Na4MgAu (I422)

The starting structure is that of Na2Au (I4/mcm), with half of the Au replaced by Mg in one ordered arrangement.

VASP relaxed the cell in PBEsol, with PBE PAW potentials (Na_pv, Mg, Au), a 450 eV cutoff, Gaussian smearing of 0.1 eV. A copy was also relaxed with the machine-learned potential MACE-MPA-0.

Computing times, on virtual CPUs of a shared server
Method | k-points | One run
PBEsol (VASP) | 8×8×8 | 1.8 min on 1 CPU
MACE-MPA-0 | n/a | under 1 s on 1 CPU
One run is the wall time to compute the 6-atom cell from scratch, at fixed geometry with those k-points, plus any analysis of its bands, orbitals and charges, which differs between methods.

The density of states is a broadened average over interpolated bands, and can be 20% or more from the value at the Fermi level itself. The k-mesh alone can make changes of about 3% in the density of states, so its trend here is hardly resolved.

The crystal is tetragonal (I422). Its primitive cell in extended XYZ format, in Å:
6
Lattice="2.6981 -5.5348 0 2.6981 5.5348 0 -2.6981 0 5.5348" pbc="T T T"
Na 1.349 0.973 2.767
Na 1.349 -2.767 0.973
Na 1.349 4.562 2.767
Na 1.349 -2.767 4.562
Mg 0 0 0
Au 2.698 0 0

Property | Method and value
Formation energy (eV/atom) | PBEsol gives −0.085, MACE-MPA-0 gives −0.134
Volume per atom (Å³) | PBEsol gives 27.55, MACE-MPA-0 gives 29.05
Bulk modulus (GPa) | MACE-MPA-0 gives 16
Density of states at E_F (states/eV per atom) | PBEsol gives 0.40

It has no band gap in PBEsol.

At 0 K, MACE-MPA-0 finds no imaginary vibration in a supercell of 48 atoms.